Crystal record: NiAgAu2In2 (P3m1)

NiAgAu2In2 was modelled from NiAgCu2In2 (P3m1; itself made from Cu2In by substitution) by replacing Cu by Au.

Method
Structure relaxed by r2SCAN in our DFT code. Relaxed separately: the hybrid HSE06 (our DFT code), PBEsol (our DFT code) and the machine-learned potential PET-OMat-S.

Computing times, on virtual CPUs of a shared AMD EPYC server
Method | k-points | One run
r2SCAN (our DFT code) | 10×10×7 | 89 s on 1 CPU
PBEsol (our DFT code) | 10×10×7 | 51 s on 1 CPU
r2SCAN (our DFT code, second run) | 10×10×7 | 44 s on 1 CPU
rMS-RPBEl (VASP) | 10×10×7 | not given
HSEsol (our DFT code) | 8×8×6 | 68 s on 6 CPUs
HSE06 (our DFT code) | 8×8×6 | 2.9 min on 6 CPUs
PET-OMat-S | n/a | under 1 s on 1 CPU
PBEsol+DMFT (w2dynamics) | 10×10×8 | not given
One run is the wall time to compute the 6-atom cell from scratch, at fixed geometry with those k-points, plus any analysis of its bands, orbitals and charges, which differs between methods. DMFT's k-points and times are for primitive cells, which can have fewer atoms, and one run covers its bands and all the iterations of its loop.

A machine-learned potential finds that this structure, once disturbed, distorts and gains at least 10 meV per atom. The properties listed below are for a state with no moment on Ni. HSE06 tends to make a metal's bands too wide and its moments too large, so a GGA is often nearer to measurement. The density of states is a broadened average over interpolated bands, and can be 20% or more from the value at the Fermi level itself.

Structure
The crystal is trigonal (P3m1). Its primitive cell in POSCAR format:
NiAgAu2In2
1.0
4.5884 0 0
-2.2942 3.9737 0
0 0 5.8556
Ni Au Ag In
1 2 1 2
Direct
0.3333 0.6667 0.7544
0 0 0.5315
0.6667 0.3333 0.1907
0 0 0.0079
0.6667 0.3333 0.7165
0.3333 0.6667 0.299

Properties
Formation energy (eV/atom): r2SCAN gives −0.076, HSE06 gives −0.110, PBEsol gives −0.080, PET-OMat-S gives −0.069
Volume per atom (Å³): r2SCAN gives 17.79, HSE06 gives 17.80, PBEsol gives 17.26, PET-OMat-S gives 18.29
Bulk modulus (GPa): HSE06 gives 100, PBEsol gives 117
Density of states at E_F (states/eV per atom): r2SCAN gives 0.28, HSE06 gives 0.24, PBEsol gives 0.29
Shear modulus (GPa): HSE06 gives 22, PBEsol gives 14
Debye temperature from elasticity (K): HSE06 gives 173, PBEsol gives 138

It has no band gap in r2SCAN. It has none in HSEsol or HSE06 either. BLYP in the program VASP has no result, as it relaxes the crystal to another structure. Dynamical mean-field theory (PBEsol+DMFT in w2dynamics; U = 8.5 eV and J = 0.93 eV on Ni d) describes the paramagnet at 600 K. Such results depend on U and J. The paramagnet is a Fermi liquid. It has a mass enhancement of 1.2 and no large unscreened d moment.

Stability
At 0 K, r2SCAN finds it unstable against strain, though PBEsol finds no imaginary vibration at the zone centre.